Relaxed structures: In3AlN4

In In3AlN4, every Al atom was replaced by B, Sc or Ga. Each began in the structure of In3AlN4, and the atoms and the lattice relaxed within its symmetry.

In3AlN4 (Pm), relaxed in PBEsol:
{"group": "Pm", "cell": {"a": 5.547, "b": 3.413, "c": 5.953, "beta": 90.24}, "sites": [["Al", "1a", 0.9982, 0, 0.1653], ["In", "1a", 0.4985, 0, 0.843], ["In", "1b", 0.0004, 0.5, 0.6647], ["In", "1b", 0.4982, 0.5, 0.325], ["N", "1a", 0.1103, 0, 0.8625], ["N", "1a", 0.6574, 0, 0.1698], ["N", "1b", 0.1033, 0.5, 0.3058], ["N", "1b", 0.6138, 0.5, 0.6639]]}

In3AlN4 (Pm), relaxed in r2SCAN+SOC:
{"group": "Pm", "cell": {"a": 5.552, "b": 3.416, "c": 5.968, "beta": 90.23}, "sites": [["Al", "1a", 0.9977, 0, 0.1648], ["In", "1a", 0.4986, 0, 0.8433], ["In", "1b", 0.0005, 0.5, 0.6648], ["In", "1b", 0.4989, 0.5, 0.325], ["N", "1a", 0.1098, 0, 0.8634], ["N", "1a", 0.6581, 0, 0.1696], ["N", "1b", 0.103, 0.5, 0.3054], ["N", "1b", 0.6133, 0.5, 0.6638]]}

In3BN4 (Pm), unstable to distortion according to a learned potential, relaxed in PBEsol:
{"group": "Pm", "cell": {"a": 5.328, "b": 3.33, "c": 5.761, "beta": 90.79}, "sites": [["B", "1a", 0.9831, 0, 0.8591], ["In", "1a", 0.4941, 0, 0.1412], ["In", "1b", 0.0015, 0.5, 0.3376], ["In", "1b", 0.5035, 0.5, 0.6826], ["N", "1a", 0.0951, 0, 0.103], ["N", "1a", 0.7028, 0, 0.8277], ["N", "1b", 0.0979, 0.5, 0.715], ["N", "1b", 0.6019, 0.5, 0.3338]]}

In3ScN4 (Pm), relaxed in PBEsol:
{"group": "Pm", "cell": {"a": 5.625, "b": 3.53, "c": 6.096, "beta": 90.03}, "sites": [["In", "1a", 0.5001, 0, 0.1656], ["In", "1b", 0.0025, 0.5, 0.3343], ["In", "1b", 0.4989, 0.5, 0.6691], ["N", "1a", 0.115, 0, 0.1583], ["N", "1a", 0.6308, 0, 0.8329], ["N", "1b", 0.1125, 0.5, 0.6744], ["N", "1b", 0.6177, 0.5, 0.3344], ["Sc", "1a", 0.0025, 0, 0.831]]}

In3GaN4 (Pm), relaxed in PBEsol:
{"group": "Pm", "cell": {"a": 5.586, "b": 3.438, "c": 5.989, "beta": 90.1}, "sites": [["Ga", "1a", 0.9976, 0, 0.165], ["In", "1a", 0.4987, 0, 0.8408], ["In", "1b", 0.499, 0.5, 0.3269], ["In", "1b", 0.9994, 0.5, 0.6654], ["N", "1a", 0.113, 0, 0.8558], ["N", "1a", 0.6491, 0, 0.1687], ["N", "1b", 0.1081, 0.5, 0.3129], ["N", "1b", 0.6152, 0.5, 0.6645]]}

In3GaN4 (Pm), relaxed in r2SCAN+SOC:
{"group": "Pm", "cell": {"a": 5.59, "b": 3.446, "c": 6.002, "beta": 90.09}, "sites": [["Ga", "1a", 0.9975, 0, 0.1647], ["In", "1a", 0.4989, 0, 0.841], ["In", "1b", 0.4996, 0.5, 0.3269], ["In", "1b", 0.9994, 0.5, 0.6656], ["N", "1a", 0.1125, 0, 0.8561], ["N", "1a", 0.6494, 0, 0.1686], ["N", "1b", 0.1079, 0.5, 0.3126], ["N", "1b", 0.6147, 0.5, 0.6646]]}

In3ScN4 (Pm), held on the lattice of In3AlN4, relaxed in PBEsol:
{"group": "Pm", "cell": {"a": 5.547, "b": 3.413, "c": 5.953, "beta": 90.24}, "sites": [["In", "1a", 0.4983, 0, 0.8348], ["In", "1b", 0.0005, 0.5, 0.6652], ["In", "1b", 0.4969, 0.5, 0.3306], ["N", "1a", 0.1169, 0, 0.8429], ["N", "1a", 0.6323, 0, 0.1663], ["N", "1b", 0.1145, 0.5, 0.3274], ["N", "1b", 0.6192, 0.5, 0.6643], ["Sc", "1a", 0.0012, 0, 0.1686]]}
